Relaxed structures: BeZn3Se4

In BeZn3Se4, one Se atom in 16 (site 4 of 4) was replaced by Cl or Sb. All runs used one cell of 32 atoms, in which the atoms and the lattice relaxed.

BeZn3Se4 (R3m), relaxed in r2SCAN:
{"group": "R3m", "cell": {"a": 3.921, "c": 38.514}, "sites": [["Be", "3a", 0, 0, 0.0004], ["Se", "3a", 0, 0, 0.0581], ["Se", "3a", 0, 0, 0.3166], ["Se", "3a", 0, 0, 0.5635], ["Se", "3a", 0, 0, 0.8108], ["Zn", "3a", 0, 0, 0.253], ["Zn", "3a", 0, 0, 0.5002], ["Zn", "3a", 0, 0, 0.7474]]}

BeZn3Se4 (R3m), relaxed in r2SCAN+D3(BJ):
{"group": "R3m", "cell": {"a": 3.899, "c": 38.319}, "sites": [["Be", "3a", 0, 0, 0.9997], ["Se", "3a", 0, 0, 0.1893], ["Se", "3a", 0, 0, 0.4365], ["Se", "3a", 0, 0, 0.6834], ["Se", "3a", 0, 0, 0.9419], ["Zn", "3a", 0, 0, 0.2525], ["Zn", "3a", 0, 0, 0.4998], ["Zn", "3a", 0, 0, 0.7469]]}

BeZn3Se4 (R3m), relaxed in HSEsol:
{"group": "R3m", "cell": {"a": 3.895, "c": 38.283}, "sites": [["Be", "3a", 0, 0, 0.0003], ["Se", "3a", 0, 0, 0.058], ["Se", "3a", 0, 0, 0.3168], ["Se", "3a", 0, 0, 0.5636], ["Se", "3a", 0, 0, 0.8107], ["Zn", "3a", 0, 0, 0.2532], ["Zn", "3a", 0, 0, 0.5002], ["Zn", "3a", 0, 0, 0.7473]]}

Cl substituting for Se (site 4 of 4) in BeZn3Se4 (R3m), 1 in 16, relaxed in r2SCAN:
{"group": "R3m", "cell": {"a": 7.846, "c": 38.824}, "sites": [["Be", "3a", 0, 0, 0.9984], ["Be", "9b", 0.0014, 0.5007, 0.0003], ["Cl", "3a", 0, 0, 0.0525], ["Se", "3a", 0, 0, 0.3164], ["Se", "3a", 0, 0, 0.5646], ["Se", "3a", 0, 0, 0.8109], ["Se", "9b", 0.0004, 0.5002, 0.5636], ["Se", "9b", 0.1667, 0.3334, 0.1443], ["Se", "9b", 0.1671, 0.3342, 0.65], ["Se", "9b", 0.1672, 0.3343, 0.3912], ["Zn", "3a", 0, 0, 0.2528], ["Zn", "3a", 0, 0, 0.5014], ["Zn", "3a", 0, 0, 0.7482], ["Zn", "9b", 0.0002, 0.5001, 0.5005], ["Zn", "9b", 0.1668, 0.3336, 0.5865], ["Zn", "9b", 0.1717, 0.3434, 0.082]]}

Cl substituting for Se (site 4 of 4) in BeZn3Se4 (R3m), 1 in 16, relaxed in PBEsol:
{"group": "R3m", "cell": {"a": 7.803, "c": 38.51}, "sites": [["Be", "3a", 0, 0, 0.0011], ["Be", "9b", 0.1668, 0.3335, 0.3336], ["Cl", "3a", 0, 0, 0.9458], ["Se", "3a", 0, 0, 0.189], ["Se", "3a", 0, 0, 0.4357], ["Se", "3a", 0, 0, 0.6833], ["Se", "9b", 0.0013, 0.5007, 0.683], ["Se", "9b", 0.0026, 0.5013, 0.9426], ["Se", "9b", 0.1668, 0.3335, 0.7697], ["Se", "9b", 0.1669, 0.3338, 0.5225], ["Zn", "3a", 0, 0, 0.2517], ["Zn", "3a", 0, 0, 0.499], ["Zn", "3a", 0, 0, 0.7471], ["Zn", "9b", 0.0008, 0.5004, 0.7468], ["Zn", "9b", 0.0154, 0.5077, 0.2515], ["Zn", "9b", 0.1668, 0.3335, 0.8328]]}

Cl substituting for Se (site 4 of 4) in BeZn3Se4 (R3m), 1 in 16, relaxed in r2SCAN+D3(BJ):
{"group": "R3m", "cell": {"a": 7.797, "c": 38.628}, "sites": [["Be", "3a", 0, 0, 0.9981], ["Be", "9b", 0.0013, 0.5007, 0.0003], ["Cl", "3a", 0, 0, 0.0525], ["Se", "3a", 0, 0, 0.3165], ["Se", "3a", 0, 0, 0.5646], ["Se", "3a", 0, 0, 0.8109], ["Se", "9b", 0.0004, 0.5002, 0.5635], ["Se", "9b", 0.1667, 0.3334, 0.1442], ["Se", "9b", 0.167, 0.334, 0.65], ["Se", "9b", 0.1671, 0.3341, 0.3912], ["Zn", "3a", 0, 0, 0.2529], ["Zn", "3a", 0, 0, 0.5014], ["Zn", "3a", 0, 0, 0.7482], ["Zn", "9b", 0.0001, 0.5, 0.5005], ["Zn", "9b", 0.1668, 0.3335, 0.5866], ["Zn", "9b", 0.1709, 0.3417, 0.0819]]}

Sb substituting for Se (site 4 of 4) in BeZn3Se4 (R3m), 1 in 16, spin-polarized, relaxed in r2SCAN:
{"group": "R3m", "cell": {"a": 7.852, "c": 39.005}, "sites": [["Be", "3a", 0, 0, 0.9964], ["Be", "9b", 0.0005, 0.5003, 0.9999], ["Sb", "3a", 0, 0, 0.057], ["Se", "3a", 0, 0, 0.3161], ["Se", "3a", 0, 0, 0.5639], ["Se", "3a", 0, 0, 0.8103], ["Se", "9b", 0.0002, 0.5001, 0.5633], ["Se", "9b", 0.0004, 0.5002, 0.0579], ["Se", "9b", 0.0033, 0.5016, 0.3152], ["Se", "9b", 0.1685, 0.337, 0.1455], ["Zn", "3a", 0, 0, 0.2528], ["Zn", "3a", 0, 0, 0.5022], ["Zn", "3a", 0, 0, 0.7474], ["Zn", "9b", 0.0006, 0.5003, 0.2526], ["Zn", "9b", 0.0012, 0.5006, 0.5004], ["Zn", "9b", 0.1716, 0.3433, 0.0833]]}

Sb substituting for Se (site 4 of 4) in BeZn3Se4 (R3m), 1 in 16, spin-polarized, relaxed in PBEsol:
{"group": "R3m", "cell": {"a": 7.8, "c": 38.79}, "sites": [["Be", "3a", 0, 0, 0.0039], ["Be", "9b", 0.167, 0.334, 0.3336], ["Sb", "3a", 0, 0, 0.9433], ["Se", "3a", 0, 0, 0.1898], ["Se", "3a", 0, 0, 0.436], ["Se", "3a", 0, 0, 0.6838], ["Se", "9b", 0.0037, 0.5018, 0.1879], ["Se", "9b", 0.1668, 0.3336, 0.7701], ["Se", "9b", 0.167, 0.3339, 0.2756], ["Se", "9b", 0.1682, 0.3364, 0.0179], ["Zn", "3a", 0, 0, 0.2527], ["Zn", "3a", 0, 0, 0.4977], ["Zn", "3a", 0, 0, 0.7471], ["Zn", "9b", 0.0096, 0.5048, 0.25], ["Zn", "9b", 0.1669, 0.3339, 0.0806], ["Zn", "9b", 0.1673, 0.3346, 0.8329]]}

Sb substituting for Se (site 4 of 4) in BeZn3Se4 (R3m), 1 in 16, spin-polarized, relaxed in r2SCAN+D3(BJ):
{"group": "R3m", "cell": {"a": 7.805, "c": 38.812}, "sites": [["Be", "3a", 0, 0, 0.0037], ["Be", "9b", 0.1669, 0.3339, 0.3335], ["Sb", "3a", 0, 0, 0.9431], ["Se", "3a", 0, 0, 0.1897], ["Se", "3a", 0, 0, 0.4361], ["Se", "3a", 0, 0, 0.6839], ["Se", "9b", 0.0037, 0.5018, 0.1878], ["Se", "9b", 0.1668, 0.3335, 0.7701], ["Se", "9b", 0.1669, 0.3337, 0.2756], ["Se", "9b", 0.1683, 0.3366, 0.0181], ["Zn", "3a", 0, 0, 0.2526], ["Zn", "3a", 0, 0, 0.4977], ["Zn", "3a", 0, 0, 0.7471], ["Zn", "9b", 0.0102, 0.5051, 0.25], ["Zn", "9b", 0.1669, 0.3338, 0.0807], ["Zn", "9b", 0.1673, 0.3346, 0.8329]]}
